Relaxed structures: CaYIr4

Biaxial strain was applied to CaYIr4 in the (001) plane. Positive strain is tensile. The atoms and the rest of the lattice relaxed, so that the only stress is the imposed one.

CaYIr4 (F-43m), relaxed in PBEsol (our DFT code):
{"group": "F-43m", "cell": {"a": 7.488}, "sites": [["Ca", "4a", 0, 0, 0], ["Ir", "16e", 0.1251, 0.1251, 0.3749], ["Y", "4d", 0.25, 0.25, 0.75]]}

CaYIr4 (F-43m), relaxed in WC (GPAW):
{"group": "F-43m", "cell": {"a": 7.503}, "sites": [["Ca", "4a", 0, 0, 0], ["Ir", "16e", 0.1251, 0.1251, 0.6251], ["Y", "4c", 0.25, 0.25, 0.25]]}

CaYIr4 (F-43m), relaxed in OFR2 (VASP):
{"group": "F-43m", "cell": {"a": 7.504}, "sites": [["Ca", "4a", 0, 0, 0], ["Ir", "16e", 0.1251, 0.1251, 0.6251], ["Y", "4c", 0.25, 0.25, 0.25]]}

CaYIr4 (F-43m), +1% biaxial strain in the (001) plane, relaxed in PBEsol (our DFT code):
{"group": "I-4m2", "cell": {"a": 5.348, "c": 7.406}, "sites": [["Ca", "2a", 0, 0, 0], ["Ir", "8i", 0, 0.25, 0.6253], ["Y", "2c", 0, 0.5, 0.25]]}

CaYIr4 (F-43m), +1% biaxial strain in the (001) plane, relaxed in r2SCAN (our DFT code):
{"group": "I-4m2", "cell": {"a": 5.379, "c": 7.448}, "sites": [["Ca", "2a", 0, 0, 0], ["Ir", "8i", 0, 0.25, 0.3747], ["Y", "2d", 0, 0.5, 0.75]]}

CaYIr4 (F-43m), +1% biaxial strain in the (001) plane, relaxed in OFR2 (VASP):
{"group": "I-4m2", "cell": {"a": 5.359, "c": 7.42}, "sites": [["Ca", "2a", 0, 0, 0], ["Ir", "8i", 0, 0.25, 0.6252], ["Y", "2c", 0, 0.5, 0.25]]}

CaYIr4 (F-43m), +1% biaxial strain in the (001) plane, relaxed in HSE06 (our DFT code):
{"group": "I-4m2", "cell": {"a": 5.365, "c": 7.432}, "sites": [["Ca", "2a", 0, 0, 0], ["Ir", "8i", 0, 0.25, 0.3747], ["Y", "2d", 0, 0.5, 0.75]]}

CaYIr4 (F-43m), +1% biaxial strain in the (001) plane, relaxed in HISS (our DFT code):
{"group": "I-4m2", "cell": {"a": 5.351, "c": 7.413}, "sites": [["Ca", "2a", 0, 0, 0], ["Ir", "8i", 0, 0.2498, 0.3744], ["Y", "2d", 0, 0.5, 0.75]]}

CaYIr4 (F-43m), +2% biaxial strain in the (001) plane, relaxed in PBEsol (our DFT code):
{"group": "I-4m2", "cell": {"a": 5.401, "c": 7.328}, "sites": [["Ca", "2a", 0, 0, 0], ["Ir", "8i", 0, 0.2497, 0.3745], ["Y", "2d", 0, 0.5, 0.75]]}

CaYIr4 (F-43m), +2% biaxial strain in the (001) plane, relaxed in r2SCAN (our DFT code):
{"group": "I-4m2", "cell": {"a": 5.433, "c": 7.369}, "sites": [["Ca", "2a", 0, 0, 0], ["Ir", "8i", 0, 0.2499, 0.3746], ["Y", "2d", 0, 0.5, 0.75]]}

CaYIr4 (F-43m), +2% biaxial strain in the (001) plane, relaxed in OFR2 (VASP):
{"group": "I-4m2", "cell": {"a": 5.412, "c": 7.34}, "sites": [["Ca", "2a", 0, 0, 0], ["Ir", "8i", 0, 0.25, 0.3748], ["Y", "2d", 0, 0.5, 0.75]]}

CaYIr4 (F-43m), +2% biaxial strain in the (001) plane, relaxed in HSE06 (our DFT code):
{"group": "I-4m2", "cell": {"a": 5.418, "c": 7.356}, "sites": [["Ca", "2a", 0, 0, 0], ["Ir", "8i", 0, 0.2497, 0.3744], ["Y", "2d", 0, 0.5, 0.75]]}

CaYIr4 (F-43m), +3% biaxial strain in the (001) plane, relaxed in PBEsol (our DFT code):
{"group": "I-4m2", "cell": {"a": 5.454, "c": 7.254}, "sites": [["Ca", "2a", 0, 0, 0], ["Ir", "8i", 0, 0.2499, 0.3747], ["Y", "2d", 0, 0.5, 0.75]]}

CaYIr4 (F-43m), +3% biaxial strain in the (001) plane, relaxed in WC (GPAW):
{"group": "I-4m2", "cell": {"a": 5.464, "c": 7.267}, "sites": [["Ca", "2a", 0, 0, 0], ["Ir", "8i", 0, 0.2501, 0.3749], ["Y", "2d", 0, 0.5, 0.75]]}

CaYIr4 (F-43m), +3% biaxial strain in the (001) plane, relaxed in r2SCAN (our DFT code):
{"group": "I-4m2", "cell": {"a": 5.486, "c": 7.293}, "sites": [["Ca", "2a", 0, 0, 0], ["Ir", "8i", 0, 0.2499, 0.3745], ["Y", "2d", 0, 0.5, 0.75]]}

CaYIr4 (F-43m), +3% biaxial strain in the (001) plane, relaxed in OFR2 (VASP):
{"group": "I-4m2", "cell": {"a": 5.465, "c": 7.264}, "sites": [["Ca", "2a", 0, 0, 0], ["Ir", "8i", 0, 0.25, 0.6253], ["Y", "2c", 0, 0.5, 0.25]]}

CaYIr4 (F-43m), +3% biaxial strain in the (001) plane, relaxed in HSE06 (our DFT code):
{"group": "I-4m2", "cell": {"a": 5.471, "c": 7.283}, "sites": [["Ca", "2a", 0, 0, 0], ["Ir", "8i", 0, 0.2504, 0.375], ["Y", "2d", 0, 0.5, 0.75]]}

CaYIr4 (F-43m), +3% biaxial strain in the (001) plane, relaxed in HISS (our DFT code):
{"group": "I-4m2", "cell": {"a": 5.457, "c": 7.261}, "sites": [["Ca", "2a", 0, 0, 0], ["Ir", "8i", 0, 0.2497, 0.6257], ["Y", "2c", 0, 0.5, 0.25]]}

CaYIr4 (F-43m), +3% biaxial strain in the (001) plane, other dimensions held, relaxed in PBEsol (our DFT code):
{"group": "I-4m2", "cell": {"a": 5.454, "c": 7.488}, "sites": [["Ca", "2a", 0, 0, 0], ["Ir", "8i", 0, 0.2501, 0.375], ["Y", "2d", 0, 0.5, 0.75]]}

CaYIr4 (F-43m), +3% biaxial strain in the (001) plane, other dimensions held, relaxed in r2SCAN (our DFT code):
{"group": "I-4m2", "cell": {"a": 5.486, "c": 7.532}, "sites": [["Ca", "2a", 0, 0, 0], ["Ir", "8i", 0, 0.2504, 0.3751], ["Y", "2d", 0, 0.5, 0.75]]}

CaYIr4 (F-43m), +3% biaxial strain in the (001) plane, other dimensions held, relaxed in OFR2 (VASP):
{"group": "I-4m2", "cell": {"a": 5.465, "c": 7.504}, "sites": [["Ca", "2a", 0, 0, 0], ["Ir", "8i", 0, 0.2503, 0.6249], ["Y", "2c", 0, 0.5, 0.25]]}

CaYIr4 (F-43m), +3% biaxial strain in the (001) plane, other dimensions held, relaxed in HSE06 (our DFT code):
{"group": "I-4m2", "cell": {"a": 5.471, "c": 7.511}, "sites": [["Ca", "2a", 0, 0, 0], ["Ir", "8i", 0, 0.2507, 0.3754], ["Y", "2d", 0, 0.5, 0.75]]}

CaYIr4 (F-43m), +3% biaxial strain in the (001) plane, other dimensions held, relaxed in HISS (our DFT code) (doubtful: this method may have relaxed the cell to another structure than the given one):
{"group": "I-4m2", "cell": {"a": 5.457, "c": 7.493}, "sites": [["Ca", "2a", 0, 0, 0], ["Ir", "8i", 0, 0.2607, 0.6147], ["Y", "2c", 0, 0.5, 0.25]]}
